Relaxed structures: TiNbN2

Films of TiNbN2 with (001) faces were cut to different thicknesses. Each has the bulk's composition, and bare surfaces. The in-plane lattice was held at the bulk's, and all atoms relaxed.

The (001) surface of TiNbN2 (I41/amd), 4.3 Å film, relaxed in r2SCAN (VASP):
8
Lattice="4.3347 0 0 0 4.3347 0 0 0 15.2321" pbc="T T F"
N 0 0 6.408
N 2.167 2.167 6.44
Nb 2.167 0 6.674
Ti 0 2.167 6.674
Nb 0 0 8.558
Ti 2.167 2.167 8.558
N 2.167 0 8.824
N 0 2.167 8.792

The (001) surface of TiNbN2 (I41/amd), 6.4 Å film, relaxed in r2SCAN (VASP):
12
Lattice="4.3347 0 0 0 4.3347 0 0 0 17.3784" pbc="T T F"
N 0 0 6.394
N 2.167 2.167 6.469
Nb 2.167 0 6.69
Ti 0 2.167 6.679
N 0 2.167 8.636
Nb 0 0 8.689
N 2.167 0 8.742
Ti 2.167 2.167 8.689
Ti 2.167 0 10.7
Nb 0 2.167 10.688
N 2.167 2.167 10.909
N 0 0 10.984

The (001) surface of TiNbN2 (I41/amd), 8.6 Å film, relaxed in r2SCAN (VASP):
16
Lattice="4.3347 0 0 0 4.3347 0 0 0 19.5247" pbc="T T F"
N 0 0 6.359
N 2.167 2.167 6.454
Nb 2.167 0 6.65
Ti 0 2.167 6.636
Nb 0 0 8.633
Ti 2.167 2.167 8.624
N 2.167 0 8.733
N 0 2.167 8.664
N 2.167 2.167 10.792
N 0 0 10.861
Ti 2.167 0 10.901
Nb 0 2.167 10.892
Ti 0 0 12.889
Nb 2.167 2.167 12.875
N 2.167 0 13.07
N 0 2.167 13.165

The (001) surface of TiNbN2 (I41/amd), 10.7 Å film, relaxed in r2SCAN (VASP):
20
Lattice="4.3347 0 0 0 4.3347 0 0 0 21.6711" pbc="T T F"
N 0 0 6.368
N 2.167 2.167 6.452
Nb 2.167 0 6.672
Ti 0 2.167 6.654
N 0 2.167 8.643
Nb 0 0 8.666
N 2.167 0 8.745
Ti 2.167 2.167 8.66
Ti 2.167 0 10.836
Nb 0 2.167 10.836
N 2.167 2.167 10.8
N 0 0 10.871
N 2.167 0 12.926
Ti 0 0 13.011
N 0 2.167 13.028
Nb 2.167 2.167 13.005
Nb 2.167 0 14.999
Ti 0 2.167 15.017
N 0 0 15.219
N 2.167 2.167 15.303
